Relaxed structures: Ti4RuFe3

Films of Ti4RuFe3 with (110) faces were cut to different thicknesses. Each has the bulk's composition, and bare surfaces. The in-plane lattice was held at the bulk's, and all atoms relaxed.

Ti4RuFe3 (P4/mmm), relaxed in r2SCAN+rVV10:
{"group": "P4/mmm", "cell": {"a": 2.968, "c": 11.854}, "sites": [["Fe", "1c", 0.5, 0.5, 0], ["Fe", "2h", 0.5, 0.5, 0.246], ["Ru", "1d", 0.5, 0.5, 0.5], ["Ti", "2g", 0, 0, 0.1229], ["Ti", "2g", 0, 0, 0.369]]}

The (110) surface of Ti4RuFe3 (P4/mmm), 4.2 Å film, relaxed in r2SCAN:
16
Lattice="11.8855 0 0 0 4.2082 0 0 0 15.0888" pbc="T T F"
Ti 1.482 2.104 6.521
Ti 4.405 2.104 6.506
Ti 7.481 2.104 6.506
Ti 10.404 2.104 6.521
Ru 5.943 0 6.575
Fe 0 0 6.745
Fe 2.939 0 6.713
Fe 8.946 0 6.713
Fe 0 2.104 8.344
Fe 2.939 2.104 8.376
Fe 8.946 2.104 8.376
Ru 5.943 2.104 8.513
Ti 1.482 0 8.567
Ti 4.405 0 8.583
Ti 7.481 0 8.583
Ti 10.404 0 8.567

The (110) surface of Ti4RuFe3 (P4/mmm), 4.2 Å film, relaxed in PBEsol:
16
Lattice="11.7961 0 0 0 4.1777 0 0 0 15.0888" pbc="T T F"
Ti 1.467 2.089 6.525
Ti 4.37 2.089 6.507
Ti 7.426 2.089 6.507
Ti 10.329 2.089 6.525
Ru 5.898 0 6.585
Fe 0 0 6.745
Fe 2.916 0 6.717
Fe 8.88 0 6.717
Fe 0 2.089 8.344
Fe 2.916 2.089 8.372
Fe 8.88 2.089 8.372
Ru 5.898 2.089 8.504
Ti 1.467 0 8.563
Ti 4.37 0 8.582
Ti 7.426 0 8.582
Ti 10.329 0 8.563

The (110) surface of Ti4RuFe3 (P4/mmm), 4.2 Å film, relaxed in r2SCAN+rVV10:
16
Lattice="11.8538 0 0 0 4.1974 0 0 0 15.0888" pbc="T T F"
Ti 1.476 2.099 6.516
Ti 4.392 2.099 6.501
Ti 7.462 2.099 6.501
Ti 10.377 2.099 6.516
Ru 5.927 0 6.575
Fe 0 0 6.743
Fe 2.931 0 6.712
Fe 8.923 0 6.712
Fe 0 2.099 8.345
Fe 2.931 2.099 8.377
Fe 8.923 2.099 8.377
Ru 5.927 2.099 8.514
Ti 1.476 0 8.572
Ti 4.392 0 8.588
Ti 7.462 0 8.588
Ti 10.377 0 8.572

The (110) surface of Ti4RuFe3 (P4/mmm), 6.3 Å film, spin-polarized, relaxed in r2SCAN (doubtful):
24
Lattice="11.8855 0 0 0 4.2082 0 0 0 17.1775" pbc="T T F"
Ti 1.49 2.104 6.411
Ti 4.452 2.104 6.386
Ti 7.434 2.104 6.386
Ti 10.396 2.104 6.411
Fe 0 0 6.501
Fe 2.937 0 6.504
Ru 5.943 0 6.51
Fe 8.949 0 6.504
Ti 1.479 0 8.589
Ti 4.424 0 8.589
Ti 7.462 0 8.589
Ti 10.407 0 8.589
Fe 0 2.104 8.589
Fe 2.959 2.104 8.589
Ru 5.943 2.104 8.589
Fe 8.927 2.104 8.589
Fe 0 0 10.677
Fe 2.937 0 10.674
Ru 5.943 0 10.668
Fe 8.949 0 10.674
Ti 1.49 2.104 10.766
Ti 4.452 2.104 10.791
Ti 7.434 2.104 10.791
Ti 10.396 2.104 10.766

The (110) surface of Ti4RuFe3 (P4/mmm), 6.3 Å film, spin-polarized, relaxed in PBEsol:
24
Lattice="11.7961 0 0 0 4.1777 0 0 0 17.1775" pbc="T T F"
Ru 5.898 0 6.534
Ti 1.458 2.089 6.516
Ti 4.361 2.089 6.46
Ti 7.435 2.089 6.46
Ti 10.338 2.089 6.516
Fe 0 0 6.644
Fe 2.896 0 6.648
Fe 8.9 0 6.648
Ti 1.463 0 8.589
Ti 4.362 0 8.589
Ti 7.434 0 8.589
Ti 10.333 0 8.589
Fe 0 2.089 8.589
Fe 2.926 2.089 8.589
Ru 5.898 2.089 8.589
Fe 8.87 2.089 8.589
Fe 0 0 10.534
Fe 2.896 0 10.53
Fe 8.9 0 10.53
Ru 5.898 0 10.644
Ti 1.458 2.089 10.662
Ti 4.361 2.089 10.718
Ti 7.435 2.089 10.718
Ti 10.338 2.089 10.662

The (110) surface of Ti4RuFe3 (P4/mmm), 6.3 Å film, spin-polarized, relaxed in r2SCAN+rVV10 (doubtful):
24
Lattice="11.8538 0 0 0 4.1974 0 0 0 17.1775" pbc="T T F"
Ti 1.485 2.099 6.414
Ti 4.437 2.099 6.387
Ti 7.416 2.099 6.387
Ti 10.369 2.099 6.414
Fe 0 0 6.509
Fe 2.929 0 6.508
Ru 5.927 0 6.514
Fe 8.925 0 6.508
Ti 1.475 0 8.589
Ti 4.408 0 8.589
Ti 7.445 0 8.589
Ti 10.379 0 8.589
Fe 0 2.099 8.589
Fe 2.95 2.099 8.589
Ru 5.927 2.099 8.589
Fe 8.904 2.099 8.589
Fe 0 0 10.668
Fe 2.929 0 10.67
Ru 5.927 0 10.664
Fe 8.925 0 10.67
Ti 1.485 2.099 10.763
Ti 4.437 2.099 10.79
Ti 7.416 2.099 10.79
Ti 10.369 2.099 10.763

The (110) surface of Ti4RuFe3 (P4/mmm), 8.4 Å film, relaxed in r2SCAN:
32
Lattice="11.8855 0 0 0 4.2082 0 0 0 19.2663" pbc="T T F"
Ti 4.388 2.104 6.435
Ti 7.498 2.104 6.435
Ru 5.943 0 6.498
Ti 1.467 2.104 6.521
Ti 10.419 2.104 6.521
Fe 0 0 6.701
Fe 2.934 0 6.681
Fe 8.951 0 6.681
Ti 4.382 0 8.55
Ti 7.504 0 8.55
Ti 1.465 0 8.587
Ti 10.421 0 8.587
Fe 0 2.104 8.585
Fe 2.942 2.104 8.576
Ru 5.943 2.104 8.562
Fe 8.944 2.104 8.576
Fe 0 0 10.681
Fe 2.942 0 10.691
Ru 5.943 0 10.704
Fe 8.944 0 10.691
Ti 1.465 2.104 10.68
Ti 4.382 2.104 10.717
Ti 7.504 2.104 10.717
Ti 10.421 2.104 10.68
Fe 0 2.104 12.566
Fe 2.934 2.104 12.586
Fe 8.951 2.104 12.586
Ti 1.467 0 12.746
Ti 10.419 0 12.746
Ti 4.388 0 12.832
Ti 7.498 0 12.832
Ru 5.943 2.104 12.768

The (110) surface of Ti4RuFe3 (P4/mmm), 8.4 Å film, relaxed in PBEsol:
32
Lattice="11.7961 0 0 0 4.1777 0 0 0 19.2663" pbc="T T F"
Ru 5.898 0 6.518
Ti 1.452 2.089 6.543
Ti 4.351 2.089 6.461
Ti 7.446 2.089 6.461
Ti 10.344 2.089 6.543
Fe 0 0 6.72
Fe 2.909 0 6.697
Fe 8.887 0 6.697
Ti 1.454 0 8.594
Ti 4.346 0 8.555
Ti 7.45 0 8.555
Ti 10.343 0 8.594
Fe 0 2.089 8.59
Fe 2.918 2.089 8.581
Ru 5.898 2.089 8.568
Fe 8.878 2.089 8.581
Fe 0 0 10.676
Fe 2.918 0 10.685
Ru 5.898 0 10.698
Fe 8.878 0 10.685
Ti 1.454 2.089 10.672
Ti 4.346 2.089 10.712
Ti 7.45 2.089 10.712
Ti 10.343 2.089 10.672
Fe 0 2.089 12.547
Fe 2.909 2.089 12.569
Fe 8.887 2.089 12.569
Ti 1.452 0 12.723
Ti 10.344 0 12.723
Ru 5.898 2.089 12.748
Ti 4.351 0 12.805
Ti 7.446 0 12.805

The (110) surface of Ti4RuFe3 (P4/mmm), 8.4 Å film, relaxed in r2SCAN+rVV10:
32
Lattice="11.8538 0 0 0 4.1974 0 0 0 19.2663" pbc="T T F"
Ti 4.376 2.099 6.437
Ti 7.478 2.099 6.437
Ru 5.927 0 6.503
Ti 1.463 2.099 6.521
Ti 10.391 2.099 6.521
Fe 0 0 6.704
Fe 2.925 0 6.685
Fe 8.928 0 6.685
Ti 1.461 0 8.59
Ti 4.37 0 8.553
Ti 7.484 0 8.553
Ti 10.393 0 8.59
Fe 0 2.099 8.588
Fe 2.934 2.099 8.579
Ru 5.927 2.099 8.565
Fe 8.92 2.099 8.579
Fe 0 0 10.678
Fe 2.934 0 10.687
Ru 5.927 0 10.701
Fe 8.92 0 10.687
Ti 1.461 2.099 10.676
Ti 4.37 2.099 10.713
Ti 7.484 2.099 10.713
Ti 10.393 2.099 10.676
Fe 0 2.099 12.562
Fe 2.925 2.099 12.581
Fe 8.928 2.099 12.581
Ti 1.463 0 12.745
Ti 10.391 0 12.745
Ti 4.376 0 12.829
Ti 7.478 0 12.829
Ru 5.927 2.099 12.763

The (110) surface of Ti4RuFe3 (P4/mmm), 10.4 Å film, relaxed in r2SCAN:
40
Lattice="11.8855 0 0 0 4.2082 0 0 0 21.355" pbc="T T F"
Ti 4.375 2.104 6.413
Ti 7.511 2.104 6.413
Ru 5.943 0 6.478
Ti 1.467 2.104 6.505
Ti 10.419 2.104 6.505
Fe 0 0 6.713
Fe 2.928 0 6.685
Fe 8.958 0 6.685
Ti 4.383 0 8.532
Ti 7.502 0 8.532
Ru 5.943 2.104 8.545
Ti 1.464 0 8.589
Ti 10.421 0 8.589
Fe 0 2.104 8.615
Fe 2.939 2.104 8.589
Fe 8.946 2.104 8.589
Fe 0 0 10.678
Fe 2.945 0 10.678
Ru 5.943 0 10.678
Fe 8.94 0 10.678
Ti 1.465 2.104 10.678
Ti 4.387 2.104 10.678
Ti 7.498 2.104 10.678
Ti 10.42 2.104 10.678
Fe 0 2.104 12.74
Ti 1.464 0 12.766
Ti 4.383 0 12.823
Ti 7.502 0 12.823
Ti 10.421 0 12.766
Fe 2.939 2.104 12.766
Ru 5.943 2.104 12.81
Fe 8.946 2.104 12.766
Fe 0 0 14.642
Fe 2.928 0 14.67
Fe 8.958 0 14.67
Ru 5.943 0 14.877
Ti 1.467 2.104 14.85
Ti 4.375 2.104 14.942
Ti 7.511 2.104 14.942
Ti 10.419 2.104 14.85

The (110) surface of Ti4RuFe3 (P4/mmm), 10.4 Å film, relaxed in PBEsol:
40
Lattice="11.7961 0 0 0 4.1777 0 0 0 21.355" pbc="T T F"
Ti 4.343 2.089 6.443
Ti 7.453 2.089 6.443
Ru 5.898 0 6.505
Ti 1.452 2.089 6.535
Ti 10.344 2.089 6.535
Fe 0 0 6.742
Fe 2.904 0 6.712
Fe 8.892 0 6.712
Ti 4.347 0 8.547
Ti 7.449 0 8.547
Ti 1.453 0 8.608
Ti 10.343 0 8.608
Fe 0 2.089 8.625
Fe 2.916 2.089 8.599
Ru 5.898 2.089 8.555
Fe 8.881 2.089 8.599
Fe 0 0 10.678
Fe 2.921 0 10.678
Ru 5.898 0 10.678
Fe 8.875 0 10.678
Ti 1.453 2.089 10.678
Ti 4.35 2.089 10.678
Ti 7.446 2.089 10.678
Ti 10.343 2.089 10.678
Ti 1.453 0 12.747
Ti 10.343 0 12.747
Fe 0 2.089 12.73
Ti 4.347 0 12.808
Ti 7.449 0 12.808
Fe 2.916 2.089 12.756
Ru 5.898 2.089 12.8
Fe 8.881 2.089 12.756
Fe 0 0 14.613
Fe 2.904 0 14.643
Fe 8.892 0 14.643
Ru 5.898 0 14.85
Ti 1.452 2.089 14.82
Ti 10.344 2.089 14.82
Ti 4.343 2.089 14.913
Ti 7.453 2.089 14.913

The (110) surface of Ti4RuFe3 (P4/mmm), 10.4 Å film, relaxed in r2SCAN+rVV10:
40
Lattice="11.8538 0 0 0 4.1974 0 0 0 21.355" pbc="T T F"
Ti 4.364 2.099 6.417
Ti 7.49 2.099 6.417
Ru 5.927 0 6.485
Ti 1.463 2.099 6.507
Ti 10.391 2.099 6.507
Fe 0 0 6.719
Fe 2.919 0 6.691
Fe 8.934 0 6.691
Ti 4.371 0 8.538
Ti 7.483 0 8.538
Ti 1.46 0 8.595
Ti 10.394 0 8.595
Fe 0 2.099 8.619
Fe 2.931 2.099 8.594
Ru 5.927 2.099 8.55
Fe 8.923 2.099 8.594
Fe 0 0 10.678
Fe 2.937 0 10.678
Ru 5.927 0 10.678
Fe 8.917 0 10.678
Ti 1.461 2.099 10.678
Ti 4.375 2.099 10.678
Ti 7.479 2.099 10.678
Ti 10.392 2.099 10.678
Fe 0 2.099 12.736
Ti 1.46 0 12.76
Ti 4.371 0 12.817
Ti 7.483 0 12.817
Ti 10.394 0 12.76
Fe 2.931 2.099 12.761
Ru 5.927 2.099 12.805
Fe 8.923 2.099 12.761
Fe 0 0 14.636
Fe 2.919 0 14.664
Fe 8.934 0 14.664
Ti 1.463 2.099 14.848
Ti 10.391 2.099 14.848
Ru 5.927 0 14.87
Ti 4.364 2.099 14.938
Ti 7.49 2.099 14.938
